Cubic HfMnPdRh from first principles

This crystal was built from HfMnIrRh (F-43m) by replacing Ir by Ru, then replacing Ru by Pd.

Structure relaxed by r2SCAN in our DFT code. Relaxed separately: the hybrid HSE06 (our DFT code) and PBEsol (our DFT code).

Computing times, on virtual CPUs of a shared AMD EPYC server
Method | k-points | One run
r2SCAN (our DFT code) | 10×10×10 | 66 s on 1 CPU
PBEsol (our DFT code) | 10×10×10 | 44 s on 1 CPU
SCAN (VASP) | 10×10×10 | not given
OFR2 (VASP) | 10×10×10 | not given
HSE06 (our DFT code) | 8×8×8 | 57 s on 8 CPUs
RPA@PBEsol (VASP) | n/a | not given
PBEsol+DMFT (w2dynamics) | 16×16×16 | not given
One run is the wall time to compute the 4-atom cell from scratch, at fixed geometry with those k-points, plus any analysis of its bands, orbitals and charges, which differs between methods. The RPA's time for a cell covers about twenty starts of its program, on the primitive cell and several k-meshes, which count as one run. DMFT's k-points and times are for primitive cells, which can have fewer atoms, and one run covers its bands and all the iterations of its loop.

A machine-learned potential finds that this structure, once disturbed, distorts and gains at least 13 meV per atom. r2SCAN tends to overstate a metal's moments. The formation energy's elemental references include antiferromagnetic fcc Mn. HSE06 tends to make a metal's bands too wide and its moments too large, so a GGA is often nearer to measurement. The density of states is a broadened average over interpolated bands, and can be 20% or more from the value at the Fermi level itself. Bulk HfMnPdRh was computed with parallel spins. At its relaxed geometry under PBEsol, the lower of two antiparallel starts ends within 15 meV per magnetic atom, so the true order is left open.

The crystal is cubic (F-43m). Its primitive cell in JSON:
{"lattice_angstrom": [[0.0, 3.1847, 3.1847], [3.1847, 0.0, 3.1847], [3.1847, 3.1847, 0.0]], "species": ["Mn", "Rh", "Hf", "Pd"], "fractional": [[0.5, 0.5, 0.5], [0.75, 0.75, 0.75], [0.0, 0.0, 0.0], [0.25, 0.25, 0.25]]}

Property | Method and value
Formation energy (eV/atom) | r2SCAN gives −0.689, HSE06 gives −0.831, PBEsol gives −0.467
Spin moment per atom (μB) | r2SCAN gives 1.17, HSE06 gives 1.25, PBEsol gives 1.05
Volume per atom (Å³) | r2SCAN gives 16.15, HSE06 gives 16.37, PBEsol gives 15.60
Density of states at E_F (states/eV per atom) | r2SCAN gives 0.63, HSE06 gives 0.52, PBEsol gives 0.79
Highest phonon at Γ (cm⁻¹) | r2SCAN gives 195, HSE06 gives 199, PBEsol gives 194

It has no band gap in r2SCAN. It has none in HSE06 either. Dynamical mean-field theory (PBEsol+DMFT in w2dynamics; U = 6 eV and J = 0.76 eV on Mn d; U = 5.1 eV and J = 0.7 eV on Pd d; U = 4.5 eV and J = 0.67 eV on Rh d) describes the paramagnet at 600 K. Such results depend on U and J. The paramagnet is a metal whose carriers scatter strongly off the large moments of Mn, so no mass enhancement is given. It has unscreened d moments of up to 3.8 μB.

At 0 K, r2SCAN finds no imaginary vibration at the zone centre, though PBEsol finds it unstable against strain. The RPA's numerical error is about 5 meV per atom in a crystal with a clear gap and 15 in one without (40 in a magnetic metal), or at times three times that, so it doesn't resolve smaller differences. Its formation energies count from magnetic elements whose own energies can be 0.1 to 0.2 eV per atom off. In RPA@PBEsol (VASP), at the r2SCAN geometry and so with some strain energy, this crystal's formation energy from the elements is −0.628 eV/atom.